Relaxed structures: Nb5Se4

In Nb5Se4, every Se atom was replaced by S or Te. Each began in the structure of Nb5Se4, and the atoms and the lattice relaxed within its symmetry.

Nb5Te4 (I4/m), held on the lattice of Nb5Se4, relaxed in r2SCAN (VASP):
{"group": "I4/m", "cell": {"a": 9.939, "c": 3.446}, "sites": [["Nb", "2a", 0, 0, 0], ["Nb", "8h", 0.1292, 0.1902, 0.5], ["Te", "8h", 0.0519, 0.7045, 0]]}

Nb5Te4 (I4/m), held on the lattice of Nb5Se4, relaxed in PBEsol (Quantum ESPRESSO):
{"group": "I4/m", "cell": {"a": 9.857, "c": 3.398}, "sites": [["Nb", "2a", 0, 0, 0], ["Nb", "8h", 0.132, 0.8119, 0.5], ["Te", "8h", 0.0492, 0.2999, 0]]}
